Monoclinic Pb2Zn2STe3 from first principles

Pb2Zn2STe3 was built from Hg2Zn2STe3 (Pm; itself made from HgZnTe2 by substitution) by replacing Hg by Pb.

Method
VASP relaxed the cell in PBEsol, with PBE PAW potentials (S, Zn, Te, Pb_d), a 450 eV cutoff, Gaussian smearing of 0.02 eV. That geometry also served for the hybrid HSE06 (PySCF). A copy was also relaxed with the machine-learned potential PET-OMAD-S.

Computing times, on virtual CPUs of a shared server
Method | k-points | One run
PBEsol (VASP) | 4×6×4 | not given
r2SCAN+rVV10 (VASP) | 4×6×4 | not given
HSE06 (PySCF) | 2×3×2 | 73 min on 1 CPU
PET-OMAD-S | n/a | under 1 s on 1 CPU
One run is the wall time to compute the 8-atom cell from scratch, at fixed geometry with those k-points, plus any analysis of its bands, orbitals and charges, which differs between methods.

An atom moved by 1.0 Å as the cell relaxed, so its bonds may not be those that it was built with. The cell's proportions changed by 42% as it relaxed. Spin-orbit coupling is left out of the properties listed below, though the crystal holds Pb and Te. The formation energy's elemental references include the S8 molecule.

Structure
data_Pb2Zn2STe3
_symmetry_space_group_name_H-M 'Pm'
_symmetry_Int_Tables_number 6
_cell_length_a 7.295
_cell_length_b 4.222
_cell_length_c 7.554
_cell_angle_alpha 90
_cell_angle_beta 90.45
_cell_angle_gamma 90
loop_
_atom_site_label
_atom_site_fract_x
_atom_site_fract_y
_atom_site_fract_z
S1 0.731 0.5 0.6151
Zn1 0.5907 0 0.5278
Zn2 0.0349 0.5 0.5153
Te1 0.2301 0 0.6233
Te2 0.5676 0 0.1802
Te3 0.0574 0.5 0.1604
Pb1 0.888 0 0.9293
Pb2 0.4003 0.5 0.9486

Properties
Property | Method and value
Band gap (eV) | PBEsol gives 0.33, HSE06 gives 0.75
Formation energy (eV/atom) | PBEsol gives −0.342, PET-OMAD-S gives −0.348
Volume per atom (Å³) | PBEsol gives 29.08, PET-OMAD-S gives 29.07
Bulk modulus (GPa) | PET-OMAD-S gives 38
Harmonic-mean electron mass (m_e) | PBEsol gives 0.118

In PBEsol the gap is nearly direct.

Stability
At 0 K, PET-OMAD-S finds no imaginary vibration in a supercell of 16 atoms.